Relaxed structures: Hf7TiC8

In Hf7TiC8, one Hf atom in 14 (site 4 of 4) was replaced by Sc, Zr or Nb. All runs used one cell of 32 atoms, in which the atoms and the lattice relaxed.

Hf7TiC8 (C2/m), relaxed in HSE06:
{"group": "C2/m", "cell": {"a": 11.279, "b": 6.515, "c": 5.638, "beta": 109.5}, "sites": [["C", "4i", 0.1229, 0, 0.2544], ["C", "4i", 0.1252, 0.5, 0.2495], ["C", "8j", 0.123, 0.2452, 0.7461], ["Hf", "2d", 0, 0.5, 0.5], ["Hf", "4f", 0.25, 0.25, 0.5], ["Hf", "4g", 0, 0.2482, 0], ["Hf", "4i", 0.2493, 0, 0.9996], ["Ti", "2c", 0, 0, 0.5]]}

Sc substituting for Hf (site 4 of 4) in Hf7TiC8 (C2/m), 1 in 14, relaxed in r2SCAN:
32
Lattice="-0.0017 -6.5185 0.0008 -3.7617 3.259 -5.3165 7.5255 3.2619 -5.3162" pbc="T T T"
C 4.665 -0.012 -9.291
C 1.896 1.602 -9.282
C 1.891 4.915 -9.29
Ti 2.831 0.008 -7.977
Hf 2.83 3.255 -7.976
C 3.752 -1.603 -6.665
C 0.966 0.001 -6.664
C 3.732 1.603 -6.653
C 6.589 -0.014 -6.632
C 0.937 3.261 -6.645
Hf -0.953 -3.253 -5.311
Hf -3.757 -1.641 -5.307
Hf 1.883 -1.616 -5.317
Hf -0.937 -0.004 -5.303
Hf 4.699 0.006 -5.328
Hf 1.88 1.619 -5.315
Hf 4.715 3.256 -5.321
C 2.825 -3.258 -3.987
C 0.03 -1.6 -3.979
C -2.827 0.016 -4
C 2.796 0.001 -3.968
C 0.01 1.605 -3.967
Hf 0.932 -3.253 -2.655
Sc -1.882 -1.63 -2.658
Hf 3.762 -1.628 -2.658
Ti 0.932 -0.006 -2.655
Hf -1.881 1.629 -2.658
Hf 3.763 1.631 -2.658
C 1.866 -1.6 -1.35
C 1.871 -4.913 -1.342
C -0.903 0.014 -1.341
Hf -0.007 -1.619 -0.009

Sc substituting for Hf (site 4 of 4) in Hf7TiC8 (C2/m), 1 in 14, relaxed in PBEsol:
32
Lattice="-0.0017 -6.4703 0.0009 -3.7329 3.2349 -5.2759 7.4682 3.2379 -5.2757" pbc="T T T"
C 4.63 -0.008 -9.215
C 1.882 1.589 -9.211
C 1.88 4.881 -9.216
Ti 2.808 0.006 -7.916
Hf 2.808 3.232 -7.915
C 3.721 -1.589 -6.616
C 0.961 0.001 -6.616
C 6.538 -0.01 -6.584
C 3.707 1.589 -6.607
C 0.931 3.236 -6.593
Hf -0.944 -3.23 -5.267
Hf -3.728 -1.628 -5.266
Hf 1.868 -1.605 -5.276
Hf -0.93 -0.003 -5.268
Hf 4.664 0.005 -5.283
Hf 1.865 1.607 -5.274
Hf 4.678 3.232 -5.284
C 2.803 -3.234 -3.958
C -2.804 0.013 -3.967
C 0.027 -1.587 -3.944
C 2.772 0.001 -3.935
C 0.012 1.591 -3.935
Hf 0.926 -3.23 -2.635
Sc -1.867 -1.618 -2.637
Hf 3.733 -1.616 -2.637
Ti 0.926 -0.004 -2.635
Hf -1.866 1.617 -2.638
Hf 3.734 1.619 -2.638
C 1.854 -4.878 -1.334
C 1.851 -1.587 -1.34
C -0.896 0.011 -1.336
Hf -0.006 -1.607 -0.008

Sc substituting for Hf (site 4 of 4) in Hf7TiC8 (C2/m), 1 in 14, relaxed in HSE06:
32
Lattice="-0.0018 -6.5154 0.0012 -3.7598 3.2576 -5.3139 7.5212 3.2608 -5.313" pbc="T T T"
C 4.658 -0.009 -9.279
C 1.897 1.597 -9.274
C 1.892 4.918 -9.282
Ti 2.829 0.009 -7.973
Hf 2.829 3.254 -7.972
C 3.747 -1.597 -6.664
C 0.97 0.002 -6.664
C 3.729 1.597 -6.654
C 6.584 -0.012 -6.628
C 0.936 3.259 -6.64
Hf -0.953 -3.251 -5.305
Hf -3.755 -1.64 -5.305
Hf 1.88 -1.615 -5.313
Hf -0.937 -0.003 -5.302
Hf 4.697 0.006 -5.324
Hf 1.879 1.618 -5.313
Hf 4.712 3.254 -5.32
C 2.824 -3.256 -3.986
C 0.03 -1.594 -3.972
C -2.824 0.015 -3.998
C 2.79 0.001 -3.961
C 0.012 1.6 -3.962
Hf 0.93 -3.251 -2.653
Sc -1.881 -1.629 -2.656
Hf 3.76 -1.627 -2.656
Ti 0.93 -0.006 -2.653
Hf -1.88 1.629 -2.657
Hf 3.761 1.63 -2.657
C 1.863 -1.594 -1.352
C 1.868 -4.915 -1.343
C -0.898 0.012 -1.346
Hf -0.006 -1.618 -0.008

Zr substituting for Hf (site 4 of 4) in Hf7TiC8 (C2/m), 1 in 14, relaxed in r2SCAN:
32
Lattice="0.0001 -6.524 -0.0003 -3.7643 3.2619 -5.3224 7.5313 3.2617 -5.3245" pbc="T T T"
C 4.676 -0.01 -9.305
C 1.896 1.604 -9.296
C 1.895 4.919 -9.298
Ti 2.821 -0.001 -7.984
Hf 2.822 3.263 -7.985
C 3.754 -1.605 -6.672
C 0.97 0 -6.674
C 3.742 1.604 -6.664
C 0.939 3.262 -6.653
C 6.592 -0.01 -6.647
Hf 4.714 -3.261 -5.317
Hf -3.763 -1.643 -5.321
Hf 1.886 -1.62 -5.326
Hf -0.931 0.001 -5.322
Hf 4.698 -0.001 -5.325
Hf 1.881 1.619 -5.321
Hf -0.946 3.261 -5.33
C 2.828 -3.262 -3.994
C 0.025 -1.605 -3.983
C -2.825 0.01 -4.001
C 2.797 0 -3.973
C 0.014 1.604 -3.975
Hf 0.945 -3.263 -2.663
Zr -1.882 -1.631 -2.661
Hf 3.766 -1.631 -2.662
Ti 0.946 0.001 -2.663
Hf -1.882 1.631 -2.661
Hf 3.766 1.631 -2.662
C 1.871 -1.605 -1.351
C 1.872 -4.92 -1.35
C -0.909 0.009 -1.342
Hf -0.001 -1.619 -0.002

Zr substituting for Hf (site 4 of 4) in Hf7TiC8 (C2/m), 1 in 14, relaxed in PBEsol:
32
Lattice="0.0001 -6.4746 -0.0003 -3.7367 3.2372 -5.2834 7.4753 3.2369 -5.2849" pbc="T T T"
C 4.639 -0.009 -9.233
C 1.883 1.59 -9.226
C 1.882 4.883 -9.228
Ti 2.801 -0.001 -7.926
Hf 2.802 3.238 -7.926
C 3.724 -1.591 -6.625
C 0.965 0 -6.627
C 6.543 -0.009 -6.597
C 3.714 1.59 -6.617
C 0.932 3.237 -6.603
Hf 4.678 -3.237 -5.282
Hf -3.735 -1.63 -5.281
Hf 1.872 -1.608 -5.286
Hf -0.925 0 -5.286
Hf 4.664 -0.001 -5.282
Hf 1.867 1.607 -5.282
Hf -0.939 3.236 -5.286
C 2.806 -3.238 -3.965
C 0.025 -1.591 -3.951
C -2.804 0.009 -3.971
C 2.774 0 -3.941
C 0.014 1.59 -3.943
Hf 0.937 -3.238 -2.643
Zr -1.868 -1.619 -2.642
Hf 3.738 -1.619 -2.643
Ti 0.938 0 -2.643
Hf -1.868 1.619 -2.642
Hf 3.738 1.618 -2.642
C 1.857 -4.884 -1.341
C 1.855 -1.591 -1.343
C -0.9 0.008 -1.336
Hf -0.002 -1.608 -0.003

Zr substituting for Hf (site 4 of 4) in Hf7TiC8 (C2/m), 1 in 14, relaxed in HSE06:
32
Lattice="0.0001 -6.5192 -0.0002 -3.7614 3.2595 -5.3183 7.5253 3.2593 -5.3202" pbc="T T T"
C 4.669 -0.007 -9.291
C 1.897 1.598 -9.286
C 1.896 4.92 -9.287
Ti 2.82 -0.001 -7.978
Hf 2.821 3.26 -7.978
C 3.748 -1.599 -6.67
C 0.974 0 -6.673
C 3.74 1.598 -6.665
C 6.585 -0.007 -6.642
C 0.938 3.259 -6.646
Hf 4.71 -3.259 -5.315
Hf -3.76 -1.642 -5.316
Hf 1.884 -1.618 -5.321
Hf -0.931 0 -5.318
Hf 4.695 -0.001 -5.32
Hf 1.88 1.618 -5.317
Hf -0.946 3.259 -5.323
C 2.826 -3.26 -3.992
C 0.023 -1.599 -3.974
C -2.821 0.006 -3.996
C 2.79 0 -3.966
C 0.016 1.598 -3.969
Hf 0.943 -3.261 -2.66
Zr -1.881 -1.63 -2.659
Hf 3.763 -1.63 -2.66
Ti 0.944 0 -2.661
Hf -1.881 1.63 -2.659
Hf 3.763 1.63 -2.66
C 1.868 -4.921 -1.351
C 1.867 -1.599 -1.352
C -0.905 0.006 -1.348
Hf -0.001 -1.618 -0.002

Nb substituting for Hf (site 4 of 4) in Hf7TiC8 (C2/m), 1 in 14, relaxed in r2SCAN:
32
Lattice="0.0001 -6.4979 -0.0004 -3.7538 3.2487 -5.308 7.5021 3.2486 -5.3041" pbc="T T T"
C 1.89 1.597 -9.272
C 1.89 4.9 -9.272
C 4.67 0.021 -9.249
Ti 2.815 0 -7.96
Hf 2.814 3.247 -7.96
C 3.739 -1.597 -6.652
C 0.964 0 -6.652
C 3.766 1.598 -6.671
C 6.549 0.023 -6.646
C 0.934 3.249 -6.63
Hf -0.948 -3.248 -5.307
Hf 1.872 -1.613 -5.305
Hf -0.934 -0.002 -5.301
Hf 4.682 0.001 -5.312
Hf -3.753 1.636 -5.307
Hf 1.876 1.613 -5.308
Hf 4.697 3.248 -5.305
C 2.815 -3.249 -3.982
C -2.801 -0.023 -3.966
C 2.784 0 -3.961
C 0.009 1.597 -3.96
C -0.018 -1.598 -3.942
Hf 0.934 -3.247 -2.653
Nb -1.877 -1.625 -2.654
Hf 3.751 -1.625 -2.652
Ti 0.933 -0.001 -2.653
Hf -1.877 1.624 -2.654
Hf 3.751 1.624 -2.652
C -0.922 -0.022 -1.363
C 1.858 -4.9 -1.341
C 1.858 -1.598 -1.341
Hf -0.001 -4.886 -0.001

Nb substituting for Hf (site 4 of 4) in Hf7TiC8 (C2/m), 1 in 14, relaxed in PBEsol:
32
Lattice="0 -6.4505 -0.0003 -3.7267 3.225 -5.2699 7.4474 3.2251 -5.2657" pbc="T T T"
C 4.633 0.021 -9.18
C 1.877 1.584 -9.202
C 1.877 4.866 -9.203
Ti 2.795 0.001 -7.902
Hf 2.794 3.223 -7.902
C 3.71 -1.584 -6.606
C 0.959 0 -6.607
C 6.501 0.022 -6.597
C 3.737 1.584 -6.624
C 0.927 3.225 -6.582
Hf -0.941 -3.224 -5.264
Hf 1.857 -1.602 -5.265
Hf -0.928 -0.002 -5.266
Hf 4.649 0.001 -5.27
Hf -3.725 1.624 -5.267
Hf 1.864 1.602 -5.271
Hf 4.662 3.224 -5.271
C 2.794 -3.225 -3.954
C -0.016 -1.585 -3.912
C -2.781 -0.023 -3.939
C 2.761 0 -3.929
C 0.01 1.583 -3.93
Hf 0.927 -3.223 -2.634
Nb -1.863 -1.613 -2.635
Hf 3.724 -1.613 -2.633
Ti 0.926 -0.001 -2.634
Hf -1.863 1.613 -2.635
Hf 3.724 1.613 -2.633
C -0.913 -0.022 -1.356
C 1.843 -4.866 -1.333
C 1.843 -1.584 -1.333
Hf -0.002 -4.849 -0.003

Nb substituting for Hf (site 4 of 4) in Hf7TiC8 (C2/m), 1 in 14, relaxed in HSE06:
32
Lattice="0.0004 -6.4921 -0.0005 -3.7501 3.2459 -5.3028 7.4941 3.2452 -5.2988" pbc="T T T"
C 1.891 1.591 -9.26
C 1.892 4.9 -9.259
C 4.663 0.026 -9.232
Ti 2.814 0 -7.953
Hf 2.812 3.244 -7.952
C 3.767 1.592 -6.672
C 3.733 -1.591 -6.649
C 0.968 0 -6.649
C 6.539 0.027 -6.642
C 0.932 3.245 -6.622
Hf -0.948 -3.245 -5.3
Hf 1.87 -1.612 -5.3
Hf -0.934 -0.002 -5.297
Hf 4.678 0.001 -5.305
Hf -3.749 1.635 -5.302
Hf 1.874 1.611 -5.302
Hf 4.692 3.244 -5.302
C 2.812 -3.246 -3.98
C -2.794 -0.028 -3.96
C 2.776 -0.001 -3.953
C 0.011 1.59 -3.953
C -0.022 -1.593 -3.93
Nb -1.875 -1.623 -2.652
Hf -1.875 1.623 -2.651
Hf 0.932 -3.245 -2.65
Hf 3.747 -1.623 -2.65
Ti 0.931 -0.001 -2.649
Hf 3.747 1.623 -2.649
C -0.918 -0.027 -1.37
C 1.853 -4.901 -1.343
C 1.853 -1.592 -1.342
Hf -0.001 -4.881 -0.002
